Relaxed structures from a DFT study of N on Ge's site in Ge (Fd-3m)

They can include metastable forms, forms that only their symmetry keeps from distorting, and reference structures, such as a clean host or a free molecule. Many lattices were held, and may come from another functional.

A supercell with the defect (63 Ge and 1 N atoms, charge -1), relaxed in r2SCAN:
64
Lattice="0 0 11.3609 0 -11.3609 0 11.3609 0 0" pbc="T T T"
N 0.71 -10.65 0.71
Ge 6.392 -10.65 0.71
Ge 3.49 -7.871 0.708
Ge 9.292 -7.87 0.712
Ge 0.711 -4.969 0.709
Ge 6.39 -4.971 0.709
Ge 3.491 -2.069 0.712
Ge 9.292 -2.069 0.706
Ge 10.834 -9.413 1.947
Ge 1.949 -0.527 1.947
Ge 4.966 -9.228 2.132
Ge 2.132 -6.395 2.131
Ge 7.838 -6.417 2.122
Ge 4.944 -3.524 2.121
Ge 10.649 -3.544 2.131
Ge 7.817 -0.712 2.131
Ge 3.491 -10.652 3.489
Ge 9.292 -10.648 3.489
Ge 0.709 -7.871 3.489
Ge 6.4 -7.813 3.547
Ge 3.547 -4.962 3.547
Ge 9.235 -4.978 3.546
Ge 0.713 -2.069 3.49
Ge 6.382 -2.127 3.545
Ge 7.838 -9.24 4.943
Ge 10.659 -6.419 4.942
Ge 2.122 -3.525 4.943
Ge 4.943 -0.703 4.942
Ge 2.133 -9.228 4.964
Ge 4.969 -6.392 4.968
Ge 7.813 -3.548 4.967
Ge 10.65 -0.711 4.965
Ge 6.39 -10.652 6.39
Ge 0.71 -10.65 6.39
Ge 3.547 -7.813 6.398
Ge 9.233 -7.814 6.381
Ge 0.709 -4.971 6.39
Ge 6.391 -4.969 6.39
Ge 3.546 -2.127 6.381
Ge 9.234 -2.127 6.397
Ge 4.943 -9.24 7.836
Ge 10.649 -9.228 7.815
Ge 2.121 -6.418 7.837
Ge 7.812 -6.393 7.812
Ge 4.968 -3.548 7.812
Ge 10.658 -3.525 7.836
Ge 2.132 -0.712 7.815
Ge 7.837 -0.704 7.837
Ge 6.381 -7.814 9.233
Ge 3.546 -4.979 9.233
Ge 9.233 -4.963 9.233
Ge 6.398 -2.127 9.234
Ge 9.291 -10.653 9.29
Ge 3.49 -10.648 9.291
Ge 0.712 -7.871 9.291
Ge 0.706 -2.07 9.29
Ge 7.817 -9.228 10.648
Ge 10.65 -6.395 10.649
Ge 2.132 -3.544 10.648
Ge 4.966 -0.711 10.649
Ge 4.942 -6.418 10.658
Ge 7.837 -3.524 10.658
Ge 1.948 -9.413 10.833
Ge 10.834 -0.526 10.833

A supercell with the defect (215 Ge and 1 N atoms, charge -1), relaxed in r2SCAN:
216
Lattice="0 0 17.0413 0 -17.0413 0 17.0413 0 0" pbc="T T T"
N 0.693 -16.316 0.726
Ge 6.382 -16.332 0.709
Ge 12.082 -16.335 0.706
Ge 3.493 -13.556 0.707
Ge 14.987 -13.566 0.69
Ge 9.232 -13.495 0.709
Ge 0.715 -10.662 0.706
Ge 6.375 -10.676 0.705
Ge 12.101 -10.681 0.705
Ge 3.55 -7.811 0.71
Ge 9.236 -7.815 0.708
Ge 14.916 -7.812 0.709
Ge 0.712 -4.961 0.709
Ge 12.097 -4.954 0.706
Ge 6.365 -4.946 0.714
Ge 3.472 -2.051 0.723
Ge 9.231 -2.13 0.71
Ge 14.976 -2.073 0.706
Ge 16.516 -15.096 1.946
Ge 1.928 -0.507 1.976
Ge 4.963 -14.909 2.133
Ge 10.656 -14.915 2.126
Ge 2.141 -12.077 2.128
Ge 7.809 -12.073 2.13
Ge 13.542 -12.123 2.117
Ge 4.971 -9.233 2.128
Ge 10.666 -9.245 2.125
Ge 16.336 -9.236 2.126
Ge 2.127 -6.385 2.129
Ge 7.801 -6.38 2.127
Ge 13.493 -6.388 2.13
Ge 10.653 -3.551 2.128
Ge 4.922 -3.502 2.126
Ge 16.329 -3.541 2.133
Ge 7.805 -0.707 2.13
Ge 13.497 -0.72 2.127
Ge 14.987 -16.351 3.475
Ge 3.493 -16.334 3.485
Ge 9.232 -16.332 3.546
Ge 0.73 -13.566 3.476
Ge 6.391 -13.494 3.547
Ge 12.087 -13.501 3.54
Ge 3.553 -10.652 3.548
Ge 9.238 -10.657 3.543
Ge 14.921 -10.667 3.539
Ge 0.711 -7.812 3.546
Ge 6.391 -7.81 3.546
Ge 12.078 -7.817 3.544
Ge 3.543 -4.958 3.548
Ge 9.231 -4.97 3.547
Ge 14.915 -4.971 3.547
Ge 0.714 -2.073 3.486
Ge 6.377 -2.123 3.547
Ge 12.072 -2.133 3.548
Ge 13.542 -14.924 4.918
Ge 16.343 -12.122 4.918
Ge 2.122 -3.508 4.938
Ge 4.927 -0.702 4.937
Ge 2.141 -14.914 4.965
Ge 7.809 -14.911 4.969
Ge 4.971 -12.071 4.97
Ge 10.659 -12.077 4.964
Ge 2.131 -9.231 4.968
Ge 7.814 -9.232 4.967
Ge 13.497 -9.239 4.964
Ge 4.966 -6.385 4.966
Ge 10.652 -6.393 4.967
Ge 16.331 -6.389 4.968
Ge 13.491 -3.551 4.97
Ge 7.805 -3.545 4.966
Ge 10.651 -0.711 4.968
Ge 16.335 -0.721 4.965
Ge 0.715 -16.335 6.379
Ge 6.375 -16.336 6.365
Ge 12.101 -16.336 6.36
Ge 3.553 -13.493 6.39
Ge 9.238 -13.498 6.384
Ge 14.921 -13.501 6.374
Ge 0.714 -10.681 6.36
Ge 6.393 -10.652 6.389
Ge 12.078 -10.658 6.383
Ge 3.547 -7.807 6.39
Ge 9.233 -7.813 6.388
Ge 14.918 -7.818 6.383
Ge 0.715 -4.955 6.365
Ge 6.388 -4.968 6.389
Ge 12.073 -4.973 6.389
Ge 3.547 -2.127 6.381
Ge 9.227 -2.127 6.391
Ge 14.914 -2.133 6.389
Ge 4.971 -14.914 7.808
Ge 10.666 -14.916 7.796
Ge 16.336 -14.915 7.805
Ge 2.131 -12.073 7.81
Ge 7.814 -12.074 7.809
Ge 13.497 -12.077 7.802
Ge 4.969 -9.23 7.811
Ge 10.655 -9.234 7.807
Ge 16.337 -9.245 7.796
Ge 2.125 -6.377 7.807
Ge 7.81 -6.389 7.81
Ge 13.495 -6.393 7.81
Ge 16.334 -3.551 7.808
Ge 4.964 -3.544 7.811
Ge 10.65 -3.548 7.812
Ge 2.129 -0.709 7.81
Ge 7.797 -0.704 7.807
Ge 13.494 -0.71 7.81
Ge 3.55 -16.331 9.231
Ge 9.236 -16.333 9.226
Ge 14.916 -16.332 9.229
Ge 0.711 -13.495 9.229
Ge 6.391 -13.495 9.231
Ge 12.078 -13.497 9.224
Ge 3.547 -10.651 9.234
Ge 9.233 -10.653 9.228
Ge 14.918 -10.658 9.223
Ge 0.712 -7.816 9.225
Ge 6.389 -7.809 9.232
Ge 12.073 -7.813 9.228
Ge 3.547 -4.967 9.232
Ge 9.23 -4.968 9.232
Ge 14.916 -4.97 9.231
Ge 0.71 -2.13 9.231
Ge 6.388 -2.127 9.231
Ge 12.072 -2.127 9.234
Ge 10.652 -12.074 10.648
Ge 13.495 -9.232 10.647
Ge 2.127 -14.912 10.656
Ge 7.801 -14.914 10.661
Ge 13.493 -14.911 10.653
Ge 4.966 -12.075 10.657
Ge 16.331 -12.073 10.653
Ge 2.125 -9.234 10.665
Ge 7.81 -9.231 10.652
Ge 4.965 -6.386 10.655
Ge 10.651 -6.389 10.652
Ge 16.336 -6.381 10.661
Ge 2.127 -3.544 10.659
Ge 7.807 -3.544 10.655
Ge 13.496 -3.546 10.656
Ge 4.964 -0.707 10.659
Ge 10.656 -0.703 10.665
Ge 16.332 -0.707 10.657
Ge 0.712 -16.332 12.08
Ge 6.365 -16.327 12.096
Ge 12.097 -16.336 12.087
Ge 3.543 -13.494 12.083
Ge 9.231 -13.494 12.072
Ge 14.915 -13.495 12.071
Ge 0.715 -10.676 12.086
Ge 6.388 -10.652 12.073
Ge 12.073 -10.652 12.068
Ge 3.547 -7.81 12.074
Ge 9.23 -7.809 12.073
Ge 14.915 -7.81 12.071
Ge 6.39 -4.969 12.072
Ge 12.072 -4.968 12.073
Ge 0.706 -4.945 12.097
Ge 3.545 -2.124 12.081
Ge 9.23 -2.127 12.074
Ge 14.914 -2.123 12.083
Ge 4.921 -14.915 13.539
Ge 10.653 -14.913 13.491
Ge 16.329 -14.909 13.5
Ge 2.122 -12.103 13.533
Ge 7.805 -12.075 13.496
Ge 13.491 -12.071 13.49
Ge 4.964 -9.231 13.498
Ge 10.65 -9.23 13.493
Ge 16.334 -9.233 13.49
Ge 2.127 -6.382 13.498
Ge 7.807 -6.386 13.497
Ge 13.496 -6.385 13.496
Ge 4.967 -3.547 13.495
Ge 10.651 -3.544 13.497
Ge 16.334 -3.502 13.539
Ge 2.126 -0.706 13.513
Ge 7.803 -0.707 13.497
Ge 13.524 -0.702 13.534
Ge 9.231 -16.331 14.912
Ge 6.377 -13.494 14.918
Ge 12.072 -13.493 14.909
Ge 3.547 -10.661 14.914
Ge 9.227 -10.651 14.914
Ge 14.914 -10.652 14.908
Ge 0.71 -7.811 14.911
Ge 6.388 -7.81 14.914
Ge 12.071 -7.807 14.914
Ge 3.545 -4.961 14.917
Ge 9.231 -4.967 14.914
Ge 14.914 -4.958 14.918
Ge 6.381 -2.125 14.917
Ge 12.08 -2.127 14.914
Ge 3.472 -16.318 14.99
Ge 14.976 -16.335 14.968
Ge 0.714 -13.556 14.969
Ge 0.697 -2.052 14.989
Ge 7.805 -14.911 16.334
Ge 13.497 -14.914 16.321
Ge 4.927 -12.104 16.34
Ge 10.651 -12.073 16.33
Ge 16.334 -12.077 16.321
Ge 2.129 -9.231 16.333
Ge 7.797 -9.234 16.337
Ge 13.494 -9.231 16.331
Ge 4.964 -6.383 16.334
Ge 10.656 -6.376 16.338
Ge 16.332 -6.384 16.334
Ge 2.126 -3.529 16.336
Ge 7.803 -3.544 16.334
Ge 13.524 -3.507 16.339
Ge 4.95 -0.706 16.336
Ge 10.651 -0.708 16.333
Ge 1.927 -15.065 16.535
Ge 16.485 -0.508 16.534

A supercell with the defect (63 Ge and 1 N atoms, charge -1), relaxed in HSE06 with r2SCAN's correction to the forces for the k-mesh:
64
Lattice="0 0 11.3504 0 -11.3504 0 11.3504 0 0" pbc="T T T"
N 0.708 -10.639 0.711
Ge 6.386 -10.641 0.709
Ge 3.486 -7.865 0.707
Ge 9.288 -7.867 0.711
Ge 0.71 -4.965 0.709
Ge 6.386 -4.967 0.709
Ge 3.486 -2.066 0.714
Ge 9.284 -2.066 0.705
Ge 10.829 -9.41 1.941
Ge 1.941 -0.52 1.944
Ge 4.96 -9.219 2.131
Ge 2.129 -6.388 2.131
Ge 7.833 -6.413 2.119
Ge 4.938 -3.519 2.12
Ge 10.639 -3.538 2.131
Ge 7.809 -0.71 2.131
Ge 3.486 -10.643 3.486
Ge 9.287 -10.639 3.483
Ge 0.709 -7.867 3.483
Ge 6.395 -7.807 3.543
Ge 3.546 -4.958 3.543
Ge 9.227 -4.974 3.542
Ge 0.714 -2.065 3.486
Ge 6.378 -2.126 3.542
Ge 7.833 -9.231 4.938
Ge 10.65 -6.413 4.937
Ge 2.12 -3.519 4.939
Ge 4.938 -0.701 4.938
Ge 2.13 -9.219 4.962
Ge 4.964 -6.386 4.965
Ge 7.805 -3.545 4.964
Ge 10.639 -0.71 4.962
Ge 0.71 -10.641 6.385
Ge 6.386 -10.642 6.383
Ge 3.546 -7.807 6.392
Ge 9.227 -7.807 6.376
Ge 0.71 -4.967 6.383
Ge 6.385 -4.966 6.384
Ge 3.544 -2.124 6.377
Ge 9.227 -2.127 6.391
Ge 4.938 -9.23 7.832
Ge 10.639 -9.219 7.812
Ge 2.12 -6.411 7.831
Ge 7.804 -6.386 7.805
Ge 4.963 -3.544 7.806
Ge 10.649 -3.519 7.831
Ge 2.129 -0.709 7.811
Ge 7.83 -0.702 7.831
Ge 6.378 -7.808 9.224
Ge 3.544 -4.973 9.226
Ge 9.226 -4.959 9.223
Ge 6.393 -2.125 9.225
Ge 3.486 -10.636 9.285
Ge 9.284 -10.645 9.283
Ge 0.714 -7.864 9.285
Ge 0.705 -2.066 9.283
Ge 7.809 -9.219 10.64
Ge 4.938 -6.412 10.649
Ge 10.639 -6.388 10.64
Ge 2.129 -3.538 10.641
Ge 7.83 -3.52 10.649
Ge 4.959 -0.709 10.641
Ge 1.94 -9.406 10.83
Ge 10.826 -0.521 10.828

A supercell with the defect (63 Ge and 1 N atoms, charge -1), relaxed in PBEsol with r2SCAN's correction to the forces for the k-mesh:
64
Lattice="0 0 11.4023 0 -11.4023 0 11.4023 0 0" pbc="T T T"
N 0.714 -10.691 0.712
Ge 6.415 -10.691 0.712
Ge 3.5 -7.904 0.712
Ge 9.33 -7.904 0.711
Ge 0.714 -4.989 0.712
Ge 6.415 -4.989 0.712
Ge 3.5 -2.074 0.711
Ge 9.33 -2.074 0.712
Ge 10.882 -9.457 1.945
Ge 1.943 -0.518 1.945
Ge 4.984 -9.261 2.141
Ge 2.14 -6.416 2.141
Ge 7.868 -6.443 2.131
Ge 10.686 -3.559 2.141
Ge 4.958 -3.532 2.131
Ge 7.841 -0.714 2.141
Ge 3.5 -10.69 3.498
Ge 9.33 -10.691 3.498
Ge 0.714 -7.904 3.498
Ge 0.713 -2.074 3.498
Ge 6.424 -7.843 3.56
Ge 3.561 -4.981 3.56
Ge 9.268 -4.998 3.56
Ge 6.406 -2.136 3.56
Ge 2.14 -9.261 4.986
Ge 7.868 -9.271 4.96
Ge 4.986 -6.415 4.988
Ge 10.697 -6.443 4.96
Ge 7.84 -3.56 4.988
Ge 2.129 -3.532 4.96
Ge 4.958 -0.704 4.96
Ge 10.686 -0.714 4.986
Ge 0.714 -10.691 6.413
Ge 6.415 -10.691 6.413
Ge 3.561 -7.843 6.422
Ge 9.268 -7.843 6.404
Ge 0.714 -4.989 6.413
Ge 6.415 -4.989 6.413
Ge 3.561 -2.136 6.404
Ge 9.268 -2.136 6.422
Ge 10.686 -9.261 7.843
Ge 7.84 -6.415 7.842
Ge 4.986 -3.56 7.842
Ge 2.14 -0.714 7.843
Ge 4.958 -9.271 7.87
Ge 2.129 -6.443 7.87
Ge 10.697 -3.532 7.87
Ge 7.868 -0.704 7.87
Ge 3.5 -10.691 9.328
Ge 9.33 -10.69 9.328
Ge 0.713 -7.904 9.328
Ge 6.406 -7.843 9.266
Ge 3.561 -4.998 9.266
Ge 9.268 -4.981 9.266
Ge 0.714 -2.074 9.328
Ge 6.424 -2.136 9.266
Ge 7.841 -9.261 10.688
Ge 4.958 -6.443 10.698
Ge 10.686 -6.416 10.688
Ge 2.14 -3.559 10.688
Ge 7.868 -3.532 10.698
Ge 4.984 -0.714 10.688
Ge 1.943 -9.457 10.884
Ge 10.882 -0.518 10.884
